Trigonal Ti3MoS7Se from first principles

This crystal was modelled from W3MoS7Se (P3m1; itself made from WS2 by substitution) by replacing W by Ti.

Method
Structure relaxed by PBE+D3(BJ) in the program VASP.

Computing times, on virtual CPUs of a shared server
Method | k-points | One run
PBE+D3(BJ) (VASP) | 11×11×1 | 9.4 min on 1 CPU
One run is the wall time to compute the 12-atom cell from scratch, at fixed geometry with those k-points, plus any analysis of its bands, orbitals and charges, which differs between methods.

The density of states is a broadened average over interpolated bands, and can be 20% or more from the value at the Fermi level itself. The formation energy's elemental references include the S8 molecule.

Structure
The crystal is trigonal (P3m1). Its primitive cell in extended XYZ format, in Å:
12
Lattice="1.6373 -2.8358 0 -3.2745 0 0 0 0 -23.6803" pbc="T T T"
S 0 -1.891 -16.312
S 0 0 -22.159
S 0 -1.891 -13.269
S 0 0 -19.142
S 0 -1.891 -4.547
S 0 0 -10.42
S 0 0 -7.401
Se 0 -1.891 -1.382
Mo 0 0 -14.792
Ti 0 -1.891 -20.654
Ti 0 -1.891 -8.907
Ti 0 0 -3.097

Properties
Property | PBE+D3(BJ)
Formation energy (eV/atom) | −1.148
Volume per atom (Å³) | 18.32
Density of states within 0.4 eV of E_F (states/eV per atom) | 0.34

It has no band gap in PBE+D3(BJ), and the states at the Fermi level are mainly Ti d and S p.